Relaxed structures: CsMg4P2As

In CsMg4P2As, every Mg atom was replaced by Be, Ca or Zn. Each began in the structure of CsMg4P2As, and the atoms and the lattice relaxed within its symmetry.

CsMg4P2As (P4/mmm), relaxed in PBEsol (VASP):
{"group": "P4/mmm", "cell": {"a": 4.393, "c": 10.498}, "sites": [["As", "1b", 0, 0, 0.5], ["Cs", "1a", 0, 0, 0], ["Mg", "4i", 0, 0.5, 0.3395], ["P", "2h", 0.5, 0.5, 0.2195]]}

CsMg4P2As (P4/mmm), relaxed in PBEsol+D3(BJ) (GPAW):
{"group": "P4/mmm", "cell": {"a": 4.331, "c": 10.187}, "sites": [["As", "1b", 0, 0, 0.5], ["Cs", "1a", 0, 0, 0], ["Mg", "4i", 0, 0.5, 0.3367], ["P", "2h", 0.5, 0.5, 0.2119]]}

CsMg4P2As (P4/mmm), relaxed in LAK (VASP):
{"group": "P4/mmm", "cell": {"a": 4.401, "c": 10.729}, "sites": [["As", "1b", 0, 0, 0.5], ["Cs", "1a", 0, 0, 0], ["Mg", "4i", 0, 0.5, 0.342], ["P", "2h", 0.5, 0.5, 0.2271]]}

CsBe4P2As (P4/mmm), relaxed in PBEsol (VASP):
{"group": "P4/mmm", "cell": {"a": 3.699, "c": 10.065}, "sites": [["As", "1b", 0, 0, 0.5], ["Be", "4i", 0, 0.5, 0.3533], ["Cs", "1a", 0, 0, 0], ["P", "2h", 0.5, 0.5, 0.2406]]}

CsBe4P2As (P4/mmm), relaxed in PBEsol+D3(BJ) (GPAW):
{"group": "P4/mmm", "cell": {"a": 3.658, "c": 9.877}, "sites": [["As", "1b", 0, 0, 0.5], ["Be", "4i", 0, 0.5, 0.3517], ["Cs", "1a", 0, 0, 0], ["P", "2h", 0.5, 0.5, 0.2361]]}

CsBe4P2As (P4/mmm), relaxed in LAK (VASP):
{"group": "P4/mmm", "cell": {"a": 3.735, "c": 10.354}, "sites": [["As", "1b", 0, 0, 0.5], ["Be", "4i", 0, 0.5, 0.3563], ["Cs", "1a", 0, 0, 0], ["P", "2h", 0.5, 0.5, 0.2483]]}

CsCa4P2As (P4/mmm), unstable to distortion according to a learned potential, relaxed in PBEsol (VASP):
{"group": "P4/mmm", "cell": {"a": 4.969, "c": 10.973}, "sites": [["As", "1b", 0, 0, 0.5], ["Ca", "4i", 0, 0.5, 0.3364], ["Cs", "1a", 0, 0, 0], ["P", "2h", 0.5, 0.5, 0.2248]]}

CsZn4P2As (P4/mmm), relaxed in r2SCAN (VASP):
{"group": "P4/mmm", "cell": {"a": 4.096, "c": 10.539}, "sites": [["As", "1b", 0, 0, 0.5], ["Cs", "1a", 0, 0, 0], ["P", "2h", 0.5, 0.5, 0.2236], ["Zn", "4i", 0, 0.5, 0.3428]]}
